Relaxed structures: NaCuF3

Films of NaCuF3 with (100) faces were cut to different thicknesses. Each has the bulk's composition, and bare surfaces. The in-plane lattice was held at the bulk's, and all atoms relaxed.

The (100) surface of NaCuF3 (Pnma), 5.6 Å film, spin-polarized, relaxed in HSE06:
20
Lattice="7.4742 0 0 0 5.452 0 0 0 18.0411" pbc="T T F"
F 3.89 1.634 6.691
F 7.322 1.634 6.691
Na 1.869 2.586 7.26
F 5.606 5.009 7.33
Cu 3.76 0.062 7.638
Cu 7.451 0.062 7.638
Na 5.606 2.747 7.642
F 1.869 0.436 7.929
F 0.285 3.819 8.378
F 3.452 3.819 8.378
F 4.022 1.093 9.663
F 7.189 1.093 9.663
F 5.606 3.162 10.112
Na 1.869 0.021 10.399
Cu 0.023 2.788 10.403
Cu 3.714 2.788 10.403
F 1.869 2.283 10.711
Na 5.606 5.312 10.781
F 0.152 4.36 11.35
F 3.585 4.36 11.35

The (100) surface of NaCuF3 (Pnma), 5.6 Å film, spin-polarized, relaxed in PBEsol:
20
Lattice="7.6976 0 0 0 5.373 0 0 0 18.0411" pbc="T T F"
F 3.979 1.636 6.714
F 7.567 1.636 6.714
Na 1.924 2.552 7.394
F 5.773 5.044 7.51
Cu 3.866 0.061 7.639
Cu 7.681 0.061 7.639
Na 5.773 2.677 7.685
F 1.924 0.298 7.796
F 0.217 3.763 8.422
F 3.632 3.763 8.422
F 4.066 1.076 9.619
F 7.481 1.076 9.619
F 5.773 2.984 10.245
Cu 0.017 2.748 10.402
Cu 3.832 2.748 10.402
Na 1.924 5.363 10.356
F 1.924 2.358 10.531
Na 5.773 5.239 10.647
F 0.131 4.323 11.327
F 3.718 4.323 11.327

The (100) surface of NaCuF3 (Pnma), 5.6 Å film, spin-polarized, relaxed in r2SCAN:
20
Lattice="7.4399 0 0 0 5.3695 0 0 0 18.0411" pbc="T T F"
F 3.883 1.627 6.695
F 7.277 1.627 6.695
Na 1.86 2.573 7.247
F 5.58 4.903 7.333
Cu 3.747 0.058 7.636
Cu 7.413 0.058 7.636
Na 5.58 2.669 7.744
F 1.86 0.444 7.926
F 0.297 3.759 8.424
F 3.423 3.759 8.424
F 4.017 1.075 9.617
F 7.143 1.075 9.617
F 5.58 3.129 10.115
Na 1.86 5.354 10.297
Cu 0.027 2.743 10.405
Cu 3.693 2.743 10.405
F 1.86 2.218 10.708
Na 5.58 5.258 10.794
F 0.163 4.311 11.346
F 3.557 4.311 11.346

The (100) surface of NaCuF3 (Pnma), 8.3 Å film, spin-polarized, relaxed in HSE06:
30
Lattice="7.4742 0 0 0 5.452 0 0 0 20.8166" pbc="T T F"
F 3.907 1.671 6.593
F 7.304 1.671 6.593
Na 1.869 2.623 7.195
F 5.606 4.985 7.156
Cu 3.782 0.077 7.501
Cu 7.429 0.077 7.501
Na 5.606 2.755 7.618
F 1.869 0.441 7.737
F 0.282 3.876 8.338
F 3.455 3.876 8.338
F 4.076 1.119 9.496
F 7.136 1.119 9.496
Na 1.869 5.423 10.026
F 5.606 3.256 10.205
Cu 0 2.726 10.408
Cu 3.737 2.726 10.408
F 1.869 2.196 10.612
Na 5.606 0.029 10.791
F 0.339 4.333 11.32
F 3.398 4.333 11.32
F 4.019 1.576 12.478
F 7.192 1.576 12.478
F 5.606 5.011 13.08
Na 1.869 2.697 13.199
Cu 0.045 5.375 13.316
Cu 3.692 5.375 13.316
Na 5.606 2.829 13.622
F 1.869 0.467 13.661
F 0.17 3.781 14.223
F 3.567 3.781 14.223

The (100) surface of NaCuF3 (Pnma), 8.3 Å film, spin-polarized, relaxed in PBEsol:
30
Lattice="7.6976 0 0 0 5.373 0 0 0 20.8166" pbc="T T F"
F 3.991 1.583 6.676
F 7.556 1.583 6.676
F 5.773 4.89 7.342
Na 1.924 2.499 7.369
Cu 3.894 5.37 7.59
Cu 7.652 5.37 7.59
F 1.924 0.236 7.726
Na 5.773 2.585 7.718
F 0.227 3.738 8.475
F 3.622 3.738 8.475
F 4.18 1.075 9.478
F 7.366 1.075 9.478
Na 1.924 5.337 10.074
Cu 0 2.686 10.408
Cu 3.849 2.686 10.408
F 5.773 3.132 10.351
F 1.924 2.241 10.466
Na 5.773 0.036 10.742
F 0.331 4.298 11.339
F 3.518 4.298 11.339
F 4.076 1.635 12.341
F 7.471 1.635 12.341
Na 1.924 2.788 13.098
F 5.773 5.137 13.09
Cu 0.045 0.003 13.227
Cu 3.803 0.003 13.227
Na 5.773 2.874 13.448
F 1.924 0.483 13.475
F 0.142 3.79 14.14
F 3.707 3.79 14.14

The (100) surface of NaCuF3 (Pnma), 8.3 Å film, spin-polarized, relaxed in r2SCAN:
30
Lattice="7.4399 0 0 0 5.3695 0 0 0 20.8166" pbc="T T F"
F 3.912 1.649 6.631
F 7.248 1.649 6.631
Na 1.86 2.595 7.197
F 5.58 4.856 7.21
Cu 3.769 0.057 7.531
Cu 7.391 0.057 7.531
F 1.86 0.432 7.733
Na 5.58 2.656 7.777
F 0.308 3.803 8.416
F 3.412 3.803 8.416
F 4.076 1.097 9.473
F 7.084 1.097 9.473
Na 1.86 5.299 9.985
F 5.58 3.245 10.188
Cu 0 2.685 10.408
Cu 3.72 2.685 10.408
F 1.86 2.124 10.629
Na 5.58 0.071 10.832
F 0.356 4.273 11.344
F 3.364 4.273 11.344
F 4.028 1.567 12.4
F 7.132 1.567 12.4
Na 1.86 2.714 13.039
F 5.58 4.938 13.083
Cu 0.049 5.312 13.286
Cu 3.671 5.312 13.286
F 1.86 0.513 13.606
Na 5.58 2.775 13.62
F 0.192 3.721 14.186
F 3.528 3.721 14.186

The (100) surface of NaCuF3 (Pnma), 11.1 Å film, spin-polarized, relaxed in HSE06:
40
Lattice="7.4742 0 0 0 5.452 0 0 0 23.5922" pbc="T T F"
F 3.908 1.658 6.507
F 7.303 1.658 6.507
Na 1.869 2.61 7.099
F 5.606 4.969 7.066
Cu 3.783 0.066 7.418
Cu 7.428 0.066 7.418
Na 5.606 2.74 7.534
F 1.869 0.434 7.661
F 0.292 3.865 8.255
F 3.446 3.865 8.255
F 4.093 1.106 9.402
F 7.119 1.106 9.402
Na 1.869 5.399 9.948
F 5.606 3.288 10.068
Cu 3.753 2.722 10.295
Cu 7.459 2.722 10.295
F 1.869 2.182 10.494
Na 5.606 0.039 10.769
F 0.353 4.288 11.271
F 3.385 4.288 11.271
F 4.09 1.562 12.321
F 7.122 1.562 12.321
Na 1.869 2.765 12.823
F 5.606 4.908 13.098
Cu 0.016 5.448 13.298
Cu 3.722 5.448 13.298
F 1.869 0.562 13.524
Na 5.606 2.673 13.644
F 0.356 3.832 14.19
F 3.382 3.832 14.19
F 4.029 1.138 15.337
F 7.183 1.138 15.337
F 5.606 3.16 15.931
Na 1.869 0.014 16.058
Cu 0.046 2.792 16.174
Cu 3.691 2.792 16.174
F 1.869 2.243 16.526
Na 5.606 5.336 16.493
F 0.171 4.384 17.085
F 3.566 4.384 17.085

The (100) surface of NaCuF3 (Pnma), 11.1 Å film, spin-polarized, relaxed in PBEsol (doubtful):
40
Lattice="7.6976 0 0 0 5.373 0 0 0 23.5922" pbc="T T F"
F 3.978 1.587 6.649
F 7.568 1.587 6.649
Na 1.924 2.506 7.321
F 5.773 4.999 7.398
Cu 3.874 5.37 7.546
Cu 7.673 5.37 7.546
F 1.924 0.197 7.616
Na 5.773 2.574 7.739
F 0.245 3.768 8.451
F 3.604 3.768 8.451
F 4.161 1.125 9.446
F 7.386 1.125 9.446
Na 1.924 0.011 10.057
F 5.773 3.232 10.21
Cu 3.866 2.735 10.38
Cu 7.68 2.735 10.38
F 1.924 2.278 10.485
Na 5.773 0.105 10.744
F 0.34 4.329 11.356
F 3.509 4.329 11.356
F 4.189 1.643 12.236
F 7.358 1.643 12.236
Na 1.924 2.791 12.849
F 5.773 4.964 13.107
Cu 0.017 0.048 13.212
Cu 3.831 0.048 13.212
F 1.924 0.546 13.382
Na 5.773 2.698 13.535
F 0.312 3.812 14.147
F 3.537 3.812 14.147
F 4.094 1.082 15.141
F 7.452 1.082 15.141
Na 1.924 5.26 15.853
Cu 0.025 2.683 16.046
Cu 3.824 2.683 16.046
F 5.773 2.883 15.977
F 1.924 2.312 16.194
Na 5.773 5.193 16.271
F 0.129 4.273 16.943
F 3.72 4.273 16.943

The (100) surface of NaCuF3 (Pnma), 11.1 Å film, spin-polarized, relaxed in r2SCAN:
40
Lattice="7.4399 0 0 0 5.3695 0 0 0 23.5922" pbc="T T F"
F 3.909 1.646 6.565
F 7.251 1.646 6.565
Na 1.86 2.591 7.135
F 5.58 4.853 7.134
Cu 3.77 0.056 7.469
Cu 7.39 0.056 7.469
F 1.86 0.431 7.681
Na 5.58 2.654 7.7
F 0.311 3.802 8.356
F 3.409 3.802 8.356
F 4.095 1.093 9.4
F 7.065 1.093 9.4
Na 1.86 5.281 9.931
F 5.58 3.277 10.089
Cu 3.735 2.686 10.326
Cu 7.425 2.686 10.326
F 1.86 2.12 10.514
Na 5.58 0.074 10.81
F 0.37 4.239 11.321
F 3.35 4.239 11.321
F 4.09 1.554 12.271
F 7.07 1.554 12.271
Na 1.86 2.758 12.783
F 5.58 4.805 13.078
Cu 0.015 0.001 13.266
Cu 3.705 0.001 13.266
F 1.86 0.593 13.503
Na 5.58 2.596 13.662
F 0.375 3.778 14.192
F 3.345 3.778 14.192
F 4.031 1.118 15.236
F 7.129 1.118 15.236
F 5.58 3.115 15.912
Na 1.86 5.339 15.893
Cu 0.05 2.741 16.123
Cu 3.67 2.741 16.123
F 1.86 2.168 16.458
Na 5.58 5.276 16.457
F 0.189 4.331 17.028
F 3.531 4.331 17.028
